Relaxed structures: Fe2InP

Biaxial strain was applied to Fe2InP in the (100) plane. Positive strain is tensile. Indices refer to the conventional cell of the ordered crystal (P21). The atoms and the rest of the lattice relaxed, so that the only stress is the imposed one.

Fe2InP (P21), -0.8% biaxial strain in the (100) plane, spin-polarized, relaxed in PBEsol (VASP):
{"group": "P2_1", "cell": {"a": 4.577, "b": 4.664, "c": 5.052, "beta": 94.65}, "sites": [["Fe", "2a", 0.1559, 0.8833, 0.0899], ["Fe", "2a", 0.3907, 0.1278, 0.7014], ["In", "2a", 0.1693, 0.6424, 0.5789], ["P", "2a", 0.3125, 0.3465, 0.0691]]}

Fe2InP (P21), -1.6% biaxial strain in the (100) plane, spin-polarized, relaxed in PBEsol (VASP):
{"group": "P2_1", "cell": {"a": 4.618, "b": 4.626, "c": 5.011, "beta": 94.73}, "sites": [["Fe", "2a", 0.1556, 0.8823, 0.0888], ["Fe", "2a", 0.3928, 0.1282, 0.6978], ["In", "2a", 0.1679, 0.6426, 0.5793], ["P", "2a", 0.3119, 0.3469, 0.0692]]}

Fe2InP (P21), -2.4% biaxial strain in the (100) plane, spin-polarized, relaxed in PBEsol (VASP):
{"group": "P2_1", "cell": {"a": 4.661, "b": 4.589, "c": 4.97, "beta": 94.85}, "sites": [["Fe", "2a", 0.1554, 0.3815, 0.0878], ["Fe", "2a", 0.395, 0.6285, 0.6941], ["In", "2a", 0.1666, 0.1427, 0.5797], ["P", "2a", 0.3112, 0.8472, 0.0692]]}

Fe2InP (P21), -2.4% biaxial strain in the (100) plane, other dimensions held, spin-polarized, relaxed in PBEsol (VASP):
{"group": "P2_1", "cell": {"a": 4.538, "b": 4.589, "c": 4.97, "beta": 94.49}, "sites": [["Fe", "2a", 0.1568, 0.8801, 0.09], ["Fe", "2a", 0.3898, 0.1303, 0.6934], ["In", "2a", 0.166, 0.6435, 0.5813], ["P", "2a", 0.3143, 0.346, 0.0719]]}
